Computed properties of Li2TlAs (Fm-3m)

Li2TlAs was derived from Li2TlSb (Fm-3m) by replacing Sb by As.

Structure relaxed by r2SCAN in the program VASP. Also run on that structure: mTASK (VASP). Relaxed separately: PBEsol (VASP) and the machine-learned potential MACE-MPA-0.

Computing times, on virtual CPUs of a shared AMD EPYC server
Method | k-points | One run
r2SCAN (VASP) | 8×8×8 | not given
r2SCAN (GPAW) | 8×8×8 | 69 s on 2 CPUs
PBEsol (VASP) | 8×8×8 | not given
mTASK (VASP) | 8×8×8 | not given
r2SCAN+D3(BJ) (GPAW) | 8×8×8 | 65 s on 2 CPUs
r2SCANh (VASP) | 4×4×4 | not given
MACE-MPA-0 | n/a | under 1 s on 1 CPU
One run is the wall time to compute the 4-atom cell from scratch, at fixed geometry with those k-points, plus any analysis of its bands, orbitals and charges, which differs between methods. Semilocal runs correct the energies, forces and stresses of r2SCANh (VASP) for a coarse k-mesh, and a single run's time leaves them out.

A machine-learned potential finds that this structure, once disturbed, distorts and gains at least 6 meV per atom. Spin-orbit coupling is left out of the properties listed below, though the crystal holds Tl. mTASK is a more strongly nonlocal form of the meta-GGA TASK, made for the gaps of low-dimensional materials.

Cubic, Fm-3m (No. 225), with a = 6.697 Å
Li 8c (1/4, 1/4, 1/4)
As 4b (0, 0, 1/2)
Tl 4a (0, 0, 0)

Property | Method and value
Band gap (eV) | r2SCAN gives 0.00, PBEsol gives 0.00, mTASK gives 0.64
Formation energy (eV/atom) | r2SCAN gives −0.476, PBEsol gives −0.420, MACE-MPA-0 gives −0.398
Volume per atom (Å³) | r2SCAN gives 18.77, PBEsol gives 18.27, MACE-MPA-0 gives 19.24
Bulk modulus (GPa) | PBEsol gives 42, MACE-MPA-0 gives 41
Harmonic-mean electron mass (m_e) | mTASK gives 0.148
Harmonic-mean hole mass (m_e) | mTASK gives 0.06
Shear modulus (GPa) | PBEsol gives 24, MACE-MPA-0 gives 14
Debye temperature from elasticity (K) | PBEsol gives 240, MACE-MPA-0 gives 185
Highest TO phonon at Γ (cm⁻¹) | PBEsol gives 273, MACE-MPA-0 gives 254

It has no band gap in r2SCAN.

At 0 K, PBEsol finds no imaginary vibration at the zone centre, though MACE-MPA-0 finds it unstable, with imaginary vibration in a supercell of 32 atoms (down to 32i cm⁻¹).